Relaxed structures: YB6

In YB6, every B atom was replaced by C or Ga. Each began in the structure of YB6, and the atoms and the lattice relaxed within its symmetry.

YB6 (Pm-3m), relaxed in WC (ABINIT):
{"group": "Pm-3m", "cell": {"a": 4.082}, "sites": [["B", "6f", 0.1988, 0.5, 0.5], ["Y", "1a", 0, 0, 0]]}

YB6 (Pm-3m), relaxed in rSCAN (GPAW):
{"group": "Pm-3m", "cell": {"a": 4.081}, "sites": [["B", "6f", 0.1989, 0.5, 0.5], ["Y", "1a", 0, 0, 0]]}

YC6 (Pm-3m), unstable to distortion according to a learned potential, relaxed in WC (ABINIT):
{"group": "Pm-3m", "cell": {"a": 3.984}, "sites": [["C", "6f", 0.1648, 0.5, 0.5], ["Y", "1a", 0, 0, 0]]}

YC6 (Pm-3m), unstable to distortion according to a learned potential, relaxed in rSCAN (GPAW):
{"group": "Pm-3m", "cell": {"a": 4.024}, "sites": [["C", "6f", 0.1613, 0.5, 0.5], ["Y", "1a", 0, 0, 0]]}

YGa6 (Pm-3m), unstable to distortion according to a learned potential, relaxed in r2SCAN (VASP):
{"group": "Pm-3m", "cell": {"a": 5.846}, "sites": [["Ga", "6f", 0.1945, 0.5, 0.5], ["Y", "1a", 0, 0, 0]]}

YGa6 (Pm-3m), unstable to distortion according to a learned potential, relaxed in PBEsol (VASP):
{"group": "Pm-3m", "cell": {"a": 5.844}, "sites": [["Ga", "6f", 0.1942, 0.5, 0.5], ["Y", "1a", 0, 0, 0]]}

YGa6 (Pm-3m), unstable to distortion according to a learned potential, relaxed in rSCAN (GPAW):
{"group": "Pm-3m", "cell": {"a": 5.872}, "sites": [["Ga", "6f", 0.1943, 0.5, 0.5], ["Y", "1a", 0, 0, 0]]}

YGa6 (Pm-3m), unstable to distortion according to a learned potential, relaxed in WC (SIESTA):
{"group": "Pm-3m", "cell": {"a": 5.88}, "sites": [["Ga", "6f", 0.1942, 0.5, 0.5], ["Y", "1a", 0, 0, 0]]}

YC6 (Pm-3m), held on the lattice of YB6, relaxed in rSCAN (GPAW):
{"group": "Pm-3m", "cell": {"a": 4.081}, "sites": [["C", "6f", 0.1593, 0.5, 0.5], ["Y", "1a", 0, 0, 0]]}

YC6 (Pm-3m), held on the lattice of YB6, relaxed in WC (SIESTA):
{"group": "Pm-3m", "cell": {"a": 4.09}, "sites": [["C", "6f", 0.1635, 0.5, 0.5], ["Y", "1a", 0, 0, 0]]}
